Crystal record: MnCuFe2Pt2Ni6 (I4mm)

MnCuFe2Pt2Ni6 was derived from MnFePtNi3 (P4mm; itself made from NiFe by substitution) by replacing 50% of the Mn by Cu in an ordered pattern.

Structure relaxed by PBEsol in a DFT program. Relaxed separately: the machine-learned potential MACE-MPA-0 and r2SCAN.

Computing times, on virtual CPUs of a shared AMD EPYC server
Method | k-points | One run
PBEsol | 9×9×9 | 3.7 min on 2 CPUs
r2SCAN | 9×9×9 | 2.9 min on 2 CPUs
MACE-MPA-0 | n/a | under 1 s on 1 CPU
One run is the wall time to compute the 12-atom cell from scratch, at fixed geometry with those k-points, plus any analysis of its bands, orbitals and charges, which differs between methods.

The formation energy's elemental references include antiferromagnetic fcc Mn. Bulk MnCuFe2Pt2Ni6 was computed with parallel spins. At its relaxed geometry under PBEsol, one antiparallel start ends within 15 meV per magnetic atom, so the true order is left open.

data_MnCuFe2Pt2Ni6
_symmetry_space_group_name_H-M 'I4mm'
_symmetry_Int_Tables_number 107
_cell_length_a 3.67
_cell_length_b 3.67
_cell_length_c 20.824
_cell_angle_alpha 90
_cell_angle_beta 90
_cell_angle_gamma 90
loop_
_atom_site_label
_atom_site_fract_x
_atom_site_fract_y
_atom_site_fract_z
Cu1 0 0 0.1635
Mn1 0 0 0.6634
Fe1 0 0 0.0035
Fe2 0 0 0.5032
Ni1 0 0.5 0.0821
Ni2 0 0.5 0.2438
Ni3 0 0.5 0.4241
Pt1 0 0 0.332
Pt2 0 0 0.8344

Property | Method and value
Formation energy (eV/atom) | PBEsol gives −0.032, MACE-MPA-0 gives −0.069, r2SCAN gives −0.101
Spin moment per atom (μB) | PBEsol gives 1.06, r2SCAN gives 1.24
Volume per atom (Å³) | PBEsol gives 11.68, MACE-MPA-0 gives 12.36, r2SCAN gives 12.04
Bulk modulus (GPa) | PBEsol gives 212, MACE-MPA-0 gives 187, r2SCAN gives 185

It has no band gap in PBEsol.

At 0 K, PBEsol finds no imaginary vibration at the zone centre. Its PBEsol energy of mixing from MnFePtNi3 and CuFePtNi3 in the P4mm structure is −26 meV/atom.